Relaxed structures: SrTiO3

Shear strain was applied to SrTiO3 between [110] and [001]. The strain is the decrease of the right angle between them, in hundredths of a radian. Indices refer to the conventional cell of the ordered crystal (Pm-3m). Only the atoms relaxed in the strained cells.

SrTiO3 (Pm-3m), +0.75% shear strain between [110] and [001], relaxed in PBEsol (VASP):
{"group": "C2/m", "cell": {"a": 5.51, "b": 5.51, "c": 3.896, "beta": 90.43}, "sites": [["O", "2c", 0, 0, 0.5], ["O", "4e", 0.25, 0.25, 0], ["Sr", "2d", 0, 0.5, 0.5], ["Ti", "2a", 0, 0, 0]]}

SrTiO3 (Pm-3m), +1.5% shear strain between [110] and [001], relaxed in PBEsol (VASP):
{"group": "C2/m", "cell": {"a": 5.51, "b": 5.51, "c": 3.896, "beta": 90.86}, "sites": [["O", "2c", 0, 0, 0.5], ["O", "4e", 0.25, 0.25, 0], ["Sr", "2d", 0, 0.5, 0.5], ["Ti", "2a", 0, 0, 0]]}

SrTiO3 (Pm-3m), +2.25% shear strain between [110] and [001], relaxed in PBEsol (VASP):
{"group": "C2/m", "cell": {"a": 5.51, "b": 5.51, "c": 3.896, "beta": 91.29}, "sites": [["O", "2c", 0, 0, 0.5], ["O", "4e", 0.25, 0.25, 0], ["Sr", "2d", 0, 0.5, 0.5], ["Ti", "2a", 0, 0, 0]]}
